Computed properties of Sr2HfZrN4 (C2/m)

The starting structure is that of SrHfN2 (R-3m), with half of the Hf replaced by Zr in one ordered arrangement.

How was it computed?
PBEsol: plane-wave DFT (VASP), gave the structure
PET-OMAD-S: machine-learned potential, relaxed for itself

Computing times, on virtual CPUs of a shared server
Method | k-points | One run
PBEsol (VASP) | 9×9×5 | 7.8 min on 1 CPU
PET-OMAD-S | n/a | under 1 s on 1 CPU
One run is the wall time to compute the 8-atom cell from scratch, at fixed geometry with those k-points, plus any analysis of its bands, orbitals and charges, which differs between methods.

Where are the atoms?
The crystal is monoclinic (C2/m). Its primitive cell in JSON:
{"lattice_angstrom": [[5.9479, -1.6669, -0.002], [5.9479, 1.6669, -0.002], [-0.9325, 0.0, 5.6989]], "species": ["N", "N", "N", "N", "Sr", "Sr", "Zr", "Hf"], "fractional": [[0.0994, 0.0994, 0.8689], [0.9006, 0.9006, 0.1311], [0.6, 0.6, 0.3642], [0.4, 0.4, 0.6358], [0.7499, 0.7499, 0.7506], [0.2501, 0.2501, 0.2494], [0.0, 0.0, 0.5], [0.5, 0.5, 0.0]]}

Sr has 6 N at 2.60 to 2.62 Å; Hf has 6 N at 2.24 to 2.25 Å; Zr has 6 N at 2.26 Å.

What does the calculation predict?
Property | PBEsol | PET-OMAD-S
Band gap (eV) | 0.16 | n/a
Formation energy (eV/atom) | −1.520 | −1.523
Volume per atom (Å³) | 14.13 | 14.07
Bulk modulus (GPa) | 166 | 158
Shear modulus (GPa) | 120 | 118
Highest TO phonon at Γ (cm⁻¹) | 595 | 597

What is known of its stability?
At 0 K, PBEsol finds no imaginary vibration at the zone centre.